Sc3In3Sb2S4 (P-1)

This crystal was modelled from Sc3SbTe2 (Immm) by rearranging the Sb and Te atoms into a pattern of space group C2/c, then replacing 50% of the Sc by In in an ordered pattern, then replacing Te by S.

Method
We optimised the atoms and lattice with plane-wave r2SCAN in VASP, keeping the symmetry. For comparison we relaxed it with PBEsol (VASP) and the machine-learned potential PET-OMat-S.

Computing times, on virtual CPUs of a shared Intel Xeon server
Method | k-points | One run
r2SCAN (VASP) | 5×5×5 | 3.1 min on 12 CPUs
PBEsol (VASP) | 5×5×5 | 2.4 min on 6 CPUs
TM (VASP) | 5×5×5 | 4.7 min on 6 CPUs
PET-OMat-S | n/a | under 1 s on 1 CPU
One run is the wall time to compute the 12-atom cell from scratch, at fixed geometry with those k-points, plus any analysis of its bands, orbitals and charges, which differs between methods.

A machine-learned potential finds that this structure, once disturbed, distorts and gains at least 24 meV per atom. The formation energy's elemental references include the S8 molecule. The density of states is a broadened average over interpolated bands, and can be 20% or more from the value at the Fermi level itself.

Structure
Triclinic, P-1 (No. 2), with a = 6.702 Å, b = 6.921 Å, c = 7.315 Å, α = 101.1°, β = 112.2°, γ = 101.5°
Sc 2i (0.306, 0.002, 0.135), 1e (1/2, 1/2, 0)
In 2i (0.133, 0.492, 0.358), 1b (0, 0, 1/2)
Sb 2i (0.422, 0.235, 0.580)
S 2i (0.109, 0.244, 0.967), 2i (0.671, 0.238, 0.156)

Properties
Formation energy (eV/atom): r2SCAN gives −1.117, PBEsol gives −0.962, PET-OMat-S gives −0.935
Volume per atom (Å³): r2SCAN gives 24.51, PBEsol gives 23.32, PET-OMat-S gives 24.91
Bulk modulus (GPa): PET-OMat-S gives 42
Density of states within 0.4 eV of E_F (states/eV per atom): r2SCAN gives 0.15, PBEsol gives 0.24

It has no band gap in r2SCAN.

Stability
At 0 K, PET-OMat-S finds it unstable, with imaginary vibration at the zone centre (down to 44i cm⁻¹).